Relaxed structures: Ta2Fe3Ni

In Ta2Fe3Ni, a fraction x of the Fe atoms was replaced by Mo. Every composition used one cell of 6 atoms with 3 of these sites, and the atoms and the lattice relaxed.

Ta2Fe3Ni (R-3m), spin-polarized, relaxed in HSE06 (doubtful):
{"group": "R-3m", "cell": {"a": 4.931, "c": 12.026}, "sites": [["Fe", "9d", 0, 0.5, 0.5], ["Ni", "3a", 0, 0, 0], ["Ta", "6c", 0, 0, 0.3731]]}

Ta2Fe2MoNi (C2/m), spin-polarized, relaxed in PBEsol:
{"group": "C2/m", "cell": {"a": 8.212, "b": 4.863, "c": 4.91, "beta": 124.7}, "sites": [["Fe", "4f", 0.25, 0.25, 0.5], ["Mo", "2c", 0, 0, 0.5], ["Ni", "2a", 0, 0, 0], ["Ta", "4i", 0.1223, 0.5, 0.8704]]}

Ta2Fe2MoNi (C2/m), spin-polarized, relaxed in HSE06 (doubtful):
{"group": "C2/m", "cell": {"a": 8.239, "b": 4.996, "c": 5.21, "beta": 124.53}, "sites": [["Fe", "4e", 0.25, 0.25, 0], ["Mo", "2c", 0, 0, 0.5], ["Ni", "2a", 0, 0, 0], ["Ta", "4i", 0.1286, 0.5, 0.3713]]}

Ta2FeMo2Ni (C2/m), relaxed in PBEsol (doubtful: two programs disagree under PBEsol):
{"group": "C2/m", "cell": {"a": 8.461, "b": 4.941, "c": 4.992, "beta": 123.64}, "sites": [["Fe", "2c", 0, 0, 0.5], ["Mo", "4f", 0.25, 0.25, 0.5], ["Ni", "2a", 0, 0, 0], ["Ta", "4i", 0.1243, 0.5, 0.8719]]}

Ta2Mo3Ni (R-3m), relaxed in HSE06:
{"group": "R-3m", "cell": {"a": 5.036, "c": 12.836}, "sites": [["Mo", "9d", 0, 0.5, 0.5], ["Ni", "3a", 0, 0, 0], ["Ta", "6c", 0, 0, 0.3751]]}
